Crystal record: Ba6Y2Co4O15 (C2)

The starting structure is that of Sr6Y2Al4O15 (C2), with Al replaced by Co, and Sr replaced by Ba.

Method
VASP relaxed the atoms and the lattice in PBE+U, with PBE PAW potentials (O, Co, Y_sv, Ba_sv_GW), a 520 eV cutoff, Gaussian smearing of 0.05 eV, U = 3.32 eV on Co d and 4×4×3 k-points along the computed cell's own vectors. r2SCAN was run once at that geometry, with no U, from the same starting spins. The spins are collinear and spin–orbit coupling is left out, so no moment has an orbital part. An atom's moment is the part within a sphere round it, so the atoms' moments needn't add up to the cell's. In a test, such moments on V to Ni lay typically 0.2 to 0.4 μB from measured ordered moments. In a test, a search of spin orders like the one below ended with antiparallel spins for three in four known antiferromagnets, and with parallel ones for seven in eight ferromagnets.

Computing times, on virtual CPUs of a shared Intel Xeon server
Method | k-points | Work | Runs | Total CPU time
PBE+U (VASP) | 4×4×3 | 1 cell of 27 atoms, relaxed | 19 | 38 h
r2SCAN (VASP) | 4×4×3 | 1 cell of 27 atoms, fixed geometry | 1 | 5.4 h
A total includes any relaxation, mostly from another method's geometry, and further runs for band edges, spin states, other properties or references, whose cells and meshes can differ.

The PBE+U formation energy is against the pure elements, each relaxed by the same method but with no U on Co. It includes the fitted corrections of Wang et al. (2021) that the Materials Project uses: −0.687 eV for each O and −1.638 eV for each Co. In a test on known compounds, such values lay typically 0.05 eV per atom from measured enthalpies, and over 0.18 in one case of ten. It doesn't show whether the crystal is stable against other compounds.

Structure
The crystal is monoclinic (C2). Its 27-atom cell in POSCAR format:
Ba6Y2Co4O15
1.0
9.1778 -3.0121 -0.0223
9.1778 3.0121 -0.0223
-0.1098 0 8.0377
O Co Y Ba
15 4 2 6
Direct
0.8436 0.8698 0.0422
0.1302 0.1564 0.9578
0.4859 0.0212 0.2382
0.9788 0.5141 0.7618
0.9714 0.5131 0.2308
0.4869 0.0286 0.7692
0.3775 0.7929 0.2495
0.2071 0.6225 0.7505
0.8466 0.2718 0.2804
0.7282 0.1534 0.7196
0.3291 0.5318 0.3005
0.4682 0.6709 0.6995
0.8352 0.8413 0.4684
0.1587 0.1648 0.5316
0.5587 0.4413 0
0.807 0.8185 0.2465
0.1815 0.193 0.7535
0.5383 0.4881 0.232
0.5119 0.4617 0.768
0.8389 0.8394 0.7539
0.1606 0.1611 0.2461
0.6713 0.6725 0.4961
0.3275 0.3287 0.5039
0.6506 0.6727 0.9777
0.3273 0.3494 0.0223
0.0288 0.9712 0
0.0793 0.9207 0.5

Spin moments in μB, in the same order of atoms:
PBE+U: 0.20 −0.20 0.16 −0.16 0.16 −0.16 −0.14 0.14 −0.18 0.18 −0.25 0.25 0.21 −0.21 0.00 2.97 −2.97 −2.90 2.90 0.02 −0.02 0.00 0.00 0.00 0.00 0.00 0.00
r2SCAN: 0.23 −0.23 0.17 −0.17 0.17 −0.17 −0.16 0.16 −0.21 0.21 −0.29 0.29 0.24 −0.24 0.00 2.92 −2.92 −2.84 2.84 0.02 −0.02 0.00 0.00 0.00 0.00 0.00 0.00

Results
Property | Method and value
Net spin moment of the 27-atom cell | PBE+U gives 0.00 μB, r2SCAN gives 0.00 μB
Formation energy | PBE+U gives −2.653 eV/atom
Volume | PBE+U gives 16.46 Å³ per atom

In PBE+U the state given has antiparallel spins that cancel, and a gap at the computed k-points. Its spins started with sizes of 4 μB on Co. The crystal was first relaxed from a start with parallel spins, and two other patterns of signs were then tried at that geometry. The lower lay 54 meV per atom of Co below the first state, so it was relaxed in its turn and is the one given. The first had parallel spins, with a net moment of 16.00 μB for this cell. An order that wasn't tried may lie lower. The same was done from low starting moments on Co, which ended 64 meV per atom higher, with up to 1.8 μB on Co. The relaxation kept the symmetry of the atoms and their starting spins. Any distortions of under 0.02 Å were then averaged out.